Crystal record: Co4CuAl5 (R-3m)

The starting structure is that of CoAl (Pm-3m), with 1/5 of the Co replaced by Cu in one ordered arrangement.

Method
The geometry is from r2SCAN (VASP, 500 eV cutoff) under symmetry constraints. Values from PBEsol (VASP) and the machine-learned potential PET-OMat-S follow a separate relaxation.

Computing times, on virtual CPUs of a shared Intel Xeon server
Method | k-points | One run
r2SCAN (VASP) | 9×9×9 | not given
r2SCAN (GPAW) | 9×9×9 | 17 min on 8 CPUs
PBEsol (VASP) | 9×9×9 | not given
r2SCAN-L (VASP) | 9×9×9 | not given
PET-OMat-S | n/a | under 1 s on 1 CPU
One run is the wall time to compute the 10-atom cell from scratch, at fixed geometry with those k-points, plus any analysis of its bands, orbitals and charges, which differs between methods.

The properties listed below are for a state with no moment on Co. The density of states is a broadened average over interpolated bands, and can be 20% or more from the value at the Fermi level itself.

Structure
The crystal is trigonal (R-3m). Its primitive cell in POSCAR format:
Co4CuAl5
1.0
-4.0241 0 0
2.012 -3.485 0
2.012 1.1617 8.2473
Al Co Cu
5 4 1
Direct
0.597 0.7985 0.3955
0.7967 0.3984 0.1951
0 0 0
0.2033 0.6016 0.8049
0.403 0.2015 0.6045
0.1967 0.0983 0.295
0.3994 0.6997 0.0991
0.6006 0.3003 0.9009
0.8033 0.9017 0.705
0 0.5 0.5

Stability
At 0 K, PET-OMat-S finds no imaginary vibration in a supercell of 40 atoms.

Properties
Property | Method and value
Formation energy (eV/atom) | r2SCAN gives −0.472, PBEsol gives −0.530, PET-OMat-S gives −0.505
Volume per atom (Å³) | r2SCAN gives 11.57, PBEsol gives 11.58, PET-OMat-S gives 11.92
Bulk modulus (GPa) | PET-OMat-S gives 160
Density of states at E_F (states/eV per atom) | r2SCAN gives 0.57, PBEsol gives 0.55

It has no band gap in r2SCAN, and the states at the Fermi level are mainly Co d. The force field EAM disagrees on the volume per atom, giving 13.17 Å³.